Relaxed structures: Sc5CuS8

In Sc5CuS8, a fraction x of the S atoms was replaced by Se. Every composition used one cell of 14 atoms with 8 of these sites, and the atoms and the lattice relaxed.

Sc5CuS8 (F-43m), relaxed in HSE06 (VASP):
{"group": "F-43m", "cell": {"a": 10.598}, "sites": [["Cu", "4a", 0, 0, 0], ["S", "16e", 0.1167, 0.1167, 0.3833], ["S", "16e", 0.1298, 0.1298, 0.8702], ["Sc", "4c", 0.25, 0.25, 0.25], ["Sc", "16e", 0.1304, 0.1304, 0.6304]]}

Sc5CuS8 (F-43m), relaxed in PBEsol (GPAW):
{"group": "F-43m", "cell": {"a": 10.469}, "sites": [["Cu", "4a", 0, 0, 0], ["S", "16e", 0.1165, 0.1165, 0.3835], ["S", "16e", 0.1278, 0.1278, 0.8722], ["Sc", "4c", 0.25, 0.25, 0.25], ["Sc", "16e", 0.1305, 0.1305, 0.6305]]}

Sc5CuSe2S6 (R3m), relaxed in PBEsol (GPAW):
{"group": "R3m", "cell": {"a": 7.501, "c": 18.225}, "sites": [["Cu", "3a", 0, 0, 0.987], ["S", "9b", 0.031, 0.5155, 0.1282], ["S", "9b", 0.1722, 0.3444, 0.9554], ["Sc", "3a", 0, 0, 0.368], ["Sc", "3a", 0, 0, 0.7658], ["Sc", "9b", 0.0125, 0.5063, 0.8768], ["Se", "3a", 0, 0, 0.1214], ["Se", "3a", 0, 0, 0.6264]]}

Sc5CuSe2S6 (R3m), relaxed in r2SCAN (VASP):
{"group": "R3m", "cell": {"a": 7.576, "c": 18.497}, "sites": [["Cu", "3a", 0, 0, 0.9875], ["S", "9b", 0.0286, 0.5143, 0.1286], ["S", "9b", 0.1731, 0.3462, 0.9556], ["Sc", "3a", 0, 0, 0.3688], ["Sc", "3a", 0, 0, 0.763], ["Sc", "9b", 0.013, 0.5065, 0.8769], ["Se", "3a", 0, 0, 0.1223], ["Se", "3a", 0, 0, 0.625]]}

Sc5CuSe5S3 (Cm), relaxed in PBEsol (GPAW):
{"group": "Cm", "cell": {"a": 13.146, "b": 7.597, "c": 7.697, "beta": 125.8}, "sites": [["Cu", "2a", 0.0174, 0, 0.9971], ["S", "2a", 0.1134, 0.5, 0.3972], ["S", "2a", 0.1158, 0.5, 0.8403], ["S", "2a", 0.1335, 0, 0.8671], ["Sc", "2a", 0.2223, 0.5, 0.2276], ["Sc", "2a", 0.3711, 0, 0.1141], ["Sc", "2a", 0.374, 0, 0.6339], ["Sc", "4b", 0.1314, 0.2404, 0.6358], ["Se", "2a", 0.1265, 0, 0.3824], ["Se", "4b", 0.3767, 0.2442, 0.3784], ["Se", "4b", 0.3799, 0.2473, 0.881]]}

Sc5CuSe5S3 (Cm), relaxed in r2SCAN (VASP):
{"group": "Cm", "cell": {"a": 13.318, "b": 7.686, "c": 7.749, "beta": 125.53}, "sites": [["Cu", "2a", 0.0165, 0, 0.9961], ["S", "2a", 0.1128, 0.5, 0.3927], ["S", "2a", 0.1149, 0.5, 0.8432], ["S", "2a", 0.1342, 0, 0.8679], ["Sc", "2a", 0.2271, 0.5, 0.2322], ["Sc", "2a", 0.3706, 0, 0.113], ["Sc", "2a", 0.3734, 0, 0.634], ["Sc", "4b", 0.131, 0.2412, 0.6354], ["Se", "2a", 0.1278, 0, 0.3841], ["Se", "4b", 0.3775, 0.2475, 0.8785], ["Se", "4b", 0.3778, 0.2428, 0.3795]]}

Sc5CuSe6S2 (R3m), relaxed in PBEsol (GPAW):
{"group": "R3m", "cell": {"a": 7.643, "c": 18.857}, "sites": [["Cu", "3a", 0, 0, 0.0132], ["S", "3a", 0, 0, 0.1339], ["S", "3a", 0, 0, 0.6077], ["Sc", "3a", 0, 0, 0.3704], ["Sc", "3a", 0, 0, 0.7366], ["Sc", "9b", 0.0163, 0.5081, 0.8768], ["Se", "9b", 0.0137, 0.5068, 0.1271], ["Se", "9b", 0.1673, 0.3345, 0.9589]]}

Sc5CuSe8 (F-43m), relaxed in PBEsol (GPAW):
{"group": "F-43m", "cell": {"a": 10.975}, "sites": [["Cu", "4a", 0, 0, 0], ["Sc", "4c", 0.25, 0.25, 0.25], ["Sc", "16e", 0.1309, 0.1309, 0.6309], ["Se", "16e", 0.1165, 0.1165, 0.3835], ["Se", "16e", 0.1274, 0.1274, 0.8726]]}

Sc5CuSe8 (F-43m), relaxed in r2SCAN (VASP):
{"group": "F-43m", "cell": {"a": 11.098}, "sites": [["Cu", "4a", 0, 0, 0], ["Sc", "4c", 0.25, 0.25, 0.25], ["Sc", "16e", 0.1307, 0.1307, 0.6307], ["Se", "16e", 0.1168, 0.1168, 0.3832], ["Se", "16e", 0.1281, 0.1281, 0.8719]]}
